Relaxed structures: Sr2FeNbO6

A uniaxial stress strained Sr2FeNbO6 along [010]. Positive strain is tensile. Indices refer to the conventional cell of the ordered crystal (C2/m). The atoms and the rest of the lattice relaxed, so that the only stress is the imposed one.

Sr2FeNbO6 (C2/m), spin-polarized, not the ground state, relaxed in HSE06:
{"group": "C2/m", "cell": {"a": 9.695, "b": 5.598, "c": 5.622, "beta": 125.43}, "sites": [["Fe", "2a", 0, 0, 0], ["Nb", "2d", 0, 0.5, 0.5], ["O", "4i", 0.2472, 0.5, 0.6979], ["O", "8j", 0.0256, 0.2523, 0.7727], ["Sr", "4i", 0.2497, 0.5, 0.247]]}

Sr2FeNbO6 (C2/m), spin-polarized, not the ground state, relaxed in r2SCAN:
{"group": "C2/m", "cell": {"a": 9.715, "b": 5.609, "c": 5.64, "beta": 125.47}, "sites": [["Fe", "2a", 0, 0, 0], ["Nb", "2d", 0, 0.5, 0.5], ["O", "4i", 0.2479, 0.5, 0.6965], ["O", "8j", 0.0268, 0.2517, 0.7744], ["Sr", "4i", 0.2496, 0.5, 0.2468]]}

Sr2FeNbO6 (C2/m), spin-polarized, not the ground state, relaxed in r2SCAN+rVV10:
{"group": "C2/m", "cell": {"a": 9.688, "b": 5.591, "c": 5.626, "beta": 125.49}, "sites": [["Fe", "2a", 0, 0, 0], ["Nb", "2d", 0, 0.5, 0.5], ["O", "4i", 0.2482, 0.5, 0.6961], ["O", "8j", 0.0271, 0.2515, 0.775], ["Sr", "4i", 0.2495, 0.5, 0.2468]]}

Sr2FeNbO6 (C2/m), spin-polarized, not the ground state, relaxed in HISS:
{"group": "C2/m", "cell": {"a": 9.66, "b": 5.577, "c": 5.6, "beta": 125.43}, "sites": [["Fe", "2a", 0, 0, 0], ["Nb", "2d", 0, 0.5, 0.5], ["O", "4i", 0.2472, 0.5, 0.7008], ["O", "8j", 0.024, 0.2524, 0.7711], ["Sr", "4i", 0.2497, 0.5, 0.2475]]}

Sr2FeNbO6 (C2/m), -1.2% uniaxial strain along [010], spin-polarized, not the ground state, relaxed in HSE06:
{"group": "C2/m", "cell": {"a": 9.724, "b": 5.531, "c": 5.637, "beta": 125.41}, "sites": [["Fe", "2a", 0, 0, 0], ["Nb", "2d", 0, 0.5, 0.5], ["O", "4i", 0.2467, 0.5, 0.6969], ["O", "8j", 0.0258, 0.2515, 0.773], ["Sr", "4i", 0.2491, 0.5, 0.2468]]}

Sr2FeNbO6 (C2/m), -1.2% uniaxial strain along [010], spin-polarized, not the ground state, relaxed in PBEsol:
{"group": "C2/m", "cell": {"a": 9.698, "b": 5.512, "c": 5.624, "beta": 125.35}, "sites": [["Fe", "2a", 0, 0, 0], ["Nb", "2d", 0, 0.5, 0.5], ["O", "4i", 0.247, 0.5, 0.6899], ["O", "8j", 0.0298, 0.2502, 0.7784], ["Sr", "4i", 0.2486, 0.5, 0.2452]]}

Sr2FeNbO6 (C2/m), -1.2% uniaxial strain along [010], spin-polarized, not the ground state, relaxed in r2SCAN:
{"group": "C2/m", "cell": {"a": 9.744, "b": 5.542, "c": 5.657, "beta": 125.46}, "sites": [["Fe", "2a", 0, 0, 0], ["Nb", "2d", 0, 0.5, 0.5], ["O", "4i", 0.2474, 0.5, 0.6953], ["O", "8j", 0.0271, 0.2509, 0.7749], ["Sr", "4i", 0.2489, 0.5, 0.2465]]}

Sr2FeNbO6 (C2/m), -1.2% uniaxial strain along [010], spin-polarized, not the ground state, relaxed in r2SCAN+rVV10:
{"group": "C2/m", "cell": {"a": 9.714, "b": 5.525, "c": 5.643, "beta": 125.48}, "sites": [["Fe", "2a", 0, 0, 0], ["Nb", "2d", 0, 0.5, 0.5], ["O", "4i", 0.2477, 0.5, 0.6948], ["O", "8j", 0.0275, 0.2507, 0.7755], ["Sr", "4i", 0.2488, 0.5, 0.2465]]}

Sr2FeNbO6 (C2/m), -1.2% uniaxial strain along [010], spin-polarized, not the ground state, relaxed in HISS:
{"group": "C2/m", "cell": {"a": 9.688, "b": 5.511, "c": 5.618, "beta": 125.43}, "sites": [["Fe", "2a", 0, 0, 0], ["Nb", "2d", 0, 0.5, 0.5], ["O", "4i", 0.2468, 0.5, 0.6994], ["O", "8j", 0.0245, 0.2517, 0.7716], ["Sr", "4i", 0.2491, 0.5, 0.2473]]}

Sr2FeNbO6 (C2/m), +1.2% uniaxial strain along [010], spin-polarized, not the ground state, relaxed in HSE06:
{"group": "C2/m", "cell": {"a": 9.665, "b": 5.666, "c": 5.608, "beta": 125.46}, "sites": [["Fe", "2a", 0, 0, 0], ["Nb", "2d", 0, 0.5, 0.5], ["O", "4i", 0.2478, 0.5, 0.7961], ["O", "8j", 0.0251, 0.2532, 0.2781], ["Sr", "4i", 0.2498, 0, 0.7467]]}

Sr2FeNbO6 (C2/m), +1.2% uniaxial strain along [010], spin-polarized, not the ground state, relaxed in PBEsol:
{"group": "C2/m", "cell": {"a": 9.631, "b": 5.646, "c": 5.608, "beta": 125.59}, "sites": [["Fe", "2a", 0, 0, 0], ["Nb", "2d", 0, 0.5, 0.5], ["O", "4i", 0.2494, 0.5, 0.8055], ["O", "8j", 0.0296, 0.2524, 0.2821], ["Sr", "4i", 0.2499, 0, 0.7457]]}

Sr2FeNbO6 (C2/m), +1.2% uniaxial strain along [010], spin-polarized, not the ground state, relaxed in r2SCAN:
{"group": "C2/m", "cell": {"a": 9.686, "b": 5.677, "c": 5.625, "beta": 125.5}, "sites": [["Fe", "2a", 0, 0, 0], ["Nb", "2d", 0, 0.5, 0.5], ["O", "4i", 0.2485, 0.5, 0.799], ["O", "8j", 0.0264, 0.2526, 0.2788], ["Sr", "4i", 0.2498, 0, 0.7465]]}

Sr2FeNbO6 (C2/m), +1.2% uniaxial strain along [010], spin-polarized, not the ground state, relaxed in r2SCAN+rVV10:
{"group": "C2/m", "cell": {"a": 9.658, "b": 5.659, "c": 5.611, "beta": 125.52}, "sites": [["Fe", "2a", 0, 0, 0], ["Nb", "2d", 0, 0.5, 0.5], ["O", "4i", 0.2487, 0.5, 0.6976], ["O", "8j", 0.0267, 0.2523, 0.7745], ["Sr", "4i", 0.2498, 0, 0.753]]}

Sr2FeNbO6 (C2/m), +1.2% uniaxial strain along [010], spin-polarized, not the ground state, relaxed in HISS:
{"group": "C2/m", "cell": {"a": 9.631, "b": 5.644, "c": 5.586, "beta": 125.44}, "sites": [["Fe", "2a", 0, 0, 0], ["Nb", "2d", 0, 0.5, 0.5], ["O", "4i", 0.2478, 0.5, 0.7932], ["O", "8j", 0.0235, 0.2532, 0.2765], ["Sr", "4i", 0.2497, 0, 0.7471]]}

Sr2FeNbO6 (C2/m), +2.4% uniaxial strain along [010], spin-polarized, not the ground state, relaxed in HSE06:
{"group": "C2/m", "cell": {"a": 9.636, "b": 5.733, "c": 5.594, "beta": 125.48}, "sites": [["Fe", "2a", 0, 0, 0], ["Nb", "2d", 0, 0.5, 0.5], ["O", "4i", 0.2484, 0.5, 0.796], ["O", "8j", 0.0248, 0.2541, 0.2779], ["Sr", "4i", 0.2493, 0, 0.7458]]}

Sr2FeNbO6 (C2/m), +2.4% uniaxial strain along [010], spin-polarized, not the ground state, relaxed in PBEsol:
{"group": "C2/m", "cell": {"a": 9.598, "b": 5.713, "c": 5.593, "beta": 125.61}, "sites": [["Fe", "2a", 0, 0, 0], ["Nb", "2d", 0, 0.5, 0.5], ["O", "4i", 0.2498, 0, 0.1946], ["O", "8j", 0.0292, 0.2534, 0.2819], ["Sr", "4i", 0.2493, 0, 0.7445]]}

Sr2FeNbO6 (C2/m), +2.4% uniaxial strain along [010], spin-polarized, not the ground state, relaxed in r2SCAN:
{"group": "C2/m", "cell": {"a": 9.658, "b": 5.744, "c": 5.611, "beta": 125.5}, "sites": [["Fe", "2a", 0, 0, 0], ["Nb", "2d", 0, 0.5, 0.5], ["O", "4i", 0.2491, 0.5, 0.7986], ["O", "8j", 0.0259, 0.2535, 0.2785], ["Sr", "4i", 0.2492, 0, 0.7455]]}

Sr2FeNbO6 (C2/m), +2.4% uniaxial strain along [010], spin-polarized, not the ground state, relaxed in r2SCAN+rVV10:
{"group": "C2/m", "cell": {"a": 9.63, "b": 5.726, "c": 5.596, "beta": 125.51}, "sites": [["Fe", "2a", 0, 0, 0], ["Nb", "2d", 0, 0.5, 0.5], ["O", "4i", 0.2493, 0.5, 0.7996], ["O", "8j", 0.0263, 0.2532, 0.2786], ["Sr", "4i", 0.2492, 0, 0.7455]]}

Sr2FeNbO6 (C2/m), +2.4% uniaxial strain along [010], spin-polarized, not the ground state, relaxed in HISS:
{"group": "C2/m", "cell": {"a": 9.603, "b": 5.711, "c": 5.572, "beta": 125.45}, "sites": [["Fe", "2a", 0, 0, 0], ["Nb", "2d", 0, 0.5, 0.5], ["O", "4i", 0.2483, 0.5, 0.7928], ["O", "8j", 0.0231, 0.2541, 0.2762], ["Sr", "4i", 0.2492, 0, 0.7462]]}

Sr2FeNbO6 (C2/m), +2.4% uniaxial strain along [010], other dimensions held, spin-polarized, not the ground state, relaxed in HSE06:
{"group": "C2/m", "cell": {"a": 9.693, "b": 5.733, "c": 5.622, "beta": 125.45}, "sites": [["Fe", "2a", 0, 0, 0], ["Nb", "2d", 0, 0.5, 0.5], ["O", "4i", 0.2479, 0.5, 0.7013], ["O", "8j", 0.0243, 0.2541, 0.7709], ["Sr", "4i", 0.2495, 0, 0.7529]]}

Sr2FeNbO6 (C2/m), +2.4% uniaxial strain along [010], other dimensions held, spin-polarized, not the ground state, relaxed in PBEsol:
{"group": "C2/m", "cell": {"a": 9.665, "b": 5.713, "c": 5.618, "beta": 125.51}, "sites": [["Fe", "2a", 0, 0, 0], ["Nb", "2d", 0, 0.5, 0.5], ["O", "4i", 0.2491, 0.5, 0.6943], ["O", "8j", 0.029, 0.2533, 0.7762], ["Sr", "4i", 0.2496, 0, 0.7545]]}

Sr2FeNbO6 (C2/m), +2.4% uniaxial strain along [010], other dimensions held, spin-polarized, not the ground state, relaxed in r2SCAN:
{"group": "C2/m", "cell": {"a": 9.715, "b": 5.744, "c": 5.64, "beta": 125.48}, "sites": [["Fe", "2a", 0, 0, 0], ["Nb", "2d", 0, 0.5, 0.5], ["O", "4i", 0.2486, 0.5, 0.7], ["O", "8j", 0.0254, 0.2535, 0.7726], ["Sr", "4i", 0.2495, 0, 0.753]]}

Sr2FeNbO6 (C2/m), +2.4% uniaxial strain along [010], other dimensions held, spin-polarized, not the ground state, relaxed in r2SCAN+rVV10:
{"group": "C2/m", "cell": {"a": 9.687, "b": 5.726, "c": 5.627, "beta": 125.5}, "sites": [["Fe", "2a", 0, 0, 0], ["Nb", "2d", 0, 0.5, 0.5], ["O", "4i", 0.2488, 0.5, 0.6993], ["O", "8j", 0.0258, 0.2532, 0.7732], ["Sr", "4i", 0.2495, 0, 0.753]]}

Sr2FeNbO6 (C2/m), +2.4% uniaxial strain along [010], other dimensions held, spin-polarized, not the ground state, relaxed in HISS:
{"group": "C2/m", "cell": {"a": 9.66, "b": 5.711, "c": 5.601, "beta": 125.43}, "sites": [["Fe", "2a", 0, 0, 0], ["Nb", "2d", 0, 0.5, 0.5], ["O", "4i", 0.2478, 0.5, 0.7044], ["O", "8j", 0.0225, 0.2541, 0.7692], ["Sr", "4i", 0.2495, 0, 0.7523]]}
